Crystal record: Fe2SnPb (Imm2)

This crystal was modelled from FeSn (P6/mmm) by replacing 50% of the Sn by Pb in an ordered pattern.

Method
The DFT code relaxed the cell in r2SCAN, with the DFT code's soft PAW datasets, plane waves to 500 eV, Gaussian smearing of 0.1 eV. A copy was also relaxed with the hybrid HSE06 and PBEsol.

Computing times, on virtual CPUs of a shared AMD EPYC server
Method | k-points | One run
r2SCAN | 7×7×7 | 5.8 min on 2 CPUs
PBEsol | 7×7×7 | 3.1 min on 2 CPUs
r2SCAN (second run) | 7×7×7 | 2.3 min on 2 CPUs
HSE06 | 7×7×7 | 5 min on 16 CPUs
PBEsol+DMFT (w2dynamics) | 8×8×8 | not given
One run is the wall time to compute the 12-atom cell from scratch, at fixed geometry with those k-points, plus any analysis of its bands, orbitals and charges, which differs between methods. DMFT's k-points and times are for primitive cells, which can have fewer atoms, and one run covers its bands and all the iterations of its loop.

r2SCAN tends to overstate a metal's moments. HSE06 tends to make a metal's bands too wide and its moments too large, so a GGA is often nearer to measurement. Bulk Fe2SnPb was computed with parallel spins. At its relaxed geometry under PBEsol, the lower of two antiparallel starts ends within 15 meV per magnetic atom, so the true order is left open. That test may not hold for r2SCAN, which finds much larger moments.

Structure
{"space_group": "Imm2 (No. 44)", "abc_angstrom": [5.412, 9.216, 9.364], "angles": [90, 90, 90], "sites": [["Fe", "2b", 0.5, 0, 0.0052], ["Fe", "2a", 0, 0, 0.5082], ["Fe", "4c", 0.2575, 0, 0.2429], ["Fe", "4c", 0.2375, 0, 0.7502], ["Sn", "2a", 0, 0, 0.9999], ["Pb", "2b", 0.5, 0, 0.4998], ["Pb", "4d", 0, 0.2495, 0.3333], ["Sn", "4d", 0, 0.25, 0.667]]}

Properties
Property | r2SCAN | HSE06 | PBEsol
Formation energy (eV/atom) | 0.198 | 0.122 | 0.155
Spin moment per atom (μB) | 1.27 | 1.43 | 0.99
Volume per atom (Å³) | 19.46 | 20.43 | 18.13
Bulk modulus (GPa) | n/a | n/a | 93

It has no band gap in r2SCAN, and the states at the Fermi level are mainly Fe d. It has none in HSE06 either. Dynamical mean-field theory (PBEsol+DMFT in w2dynamics; U = 6.6 eV and J = 0.82 eV on Fe d) describes the paramagnet at 600 K. Such results depend on U and J. The paramagnet is a metal whose carriers scatter off the localised d electrons of Fe, so no mass enhancement is given. It has unscreened d moments of up to 1.9 μB.

Stability
At 0 K, r2SCAN finds no imaginary vibration at the zone centre. In r2SCAN it is unstable against its elements.